Relaxed structures: In5BN6

One point defect at a time was put into In5BN6: N interstitial; In interstitial. The perfect cell has 36 atoms. Its lattice was held, and the atoms relaxed.

A neutral N interstitial in In5BN6 (Cm), 36-atom cell, spin-polarized, relaxed in PBE:
37
Lattice="7.2451 2.3614 -0.0135 0.0135 -2.3614 -7.2451 -0.0161 9.4933 -0.0161" pbc="T T T"
N 0.405 -2.113 -6.957
N 2.249 -0.168 -7.015
In 1.169 3.559 -6.161
In 6.138 8.321 -6.212
B 1.332 -1.117 -6.062
In 6.084 3.595 -6.084
In 3.673 5.904 -6.063
In 3.585 1.265 -6.009
N 0.384 -0.152 -5.142
N 2.264 7.403 -5.128
N 4.924 0.027 -4.932
N 7.193 7.075 -4.888
N 2.61 2.759 -4.745
N 4.613 4.546 -4.604
In 1.404 1.236 -3.754
B 3.462 3.765 -3.788
In 6.262 1.169 -3.734
In 1.148 6.056 -3.745
In 3.713 8.314 -3.678
In 6 5.928 -3.571
N 2.617 4.797 -2.868
N 3.854 2.84 -2.624
N 0.11 2.343 -2.505
N 2.417 9.439 -2.446
N 5.01 2.244 -2.297
N 5.131 7.407 -2.239
N 7.036 9.274 -2.191
In 1.387 3.611 -1.357
In 3.754 5.963 -1.387
B 6.079 8.292 -1.275
In 1.155 8.291 -1.181
In 6.309 3.598 -1.08
In 3.612 1.017 -1.028
N 7.051 7.286 -0.355
N 5.158 9.18 -0.236
N 4.839 4.711 -0.068
N 2.482 7.062 -0.104

A neutral In interstitial in In5BN6 (Cm), 36-atom cell, relaxed in PBE:
37
Lattice="7.2451 2.3614 -0.0135 0.0135 -2.3614 -7.2451 -0.0161 9.4933 -0.0161" pbc="T T T"
N 4.796 2.322 -7.157
N 0.458 -1.66 -7.073
B 1.206 -0.382 -6.747
In 5.879 8.212 -6.137
In 1.105 3.499 -5.995
In 5.938 3.626 -5.986
In 3.557 5.775 -5.978
In 3.505 1.264 -5.89
N 0.707 0.535 -5.659
In 0.579 7.971 -4.885
N 4.631 9.341 -4.854
N 7.089 7.079 -4.806
N 2.396 6.915 -4.622
N 2.638 2.723 -4.54
N 4.563 4.476 -4.493
In 1.323 1.309 -3.635
B 3.575 3.562 -3.59
In 5.843 5.909 -3.512
In 5.755 1.01 -3.365
In 1.086 5.715 -3.354
In 3.613 8.154 -3.434
N 4.481 2.561 -2.613
N 2.694 4.486 -2.575
N 7.184 4.682 -2.449
N 2.218 9.369 -2.415
N 5.042 7.305 -2.06
N 6.846 9.179 -1.975
In 1.103 3.7 -1.285
In 3.582 1.071 -1.23
In 5.929 3.489 -1.206
In 3.644 5.891 -1.213
B 5.957 8.237 -1.092
In 0.949 8.342 -1.048
N 6.888 7.322 -0.188
N 4.919 9.139 -0.191
N 2.427 2.396 -0.077
N 2.288 7.036 -0.039
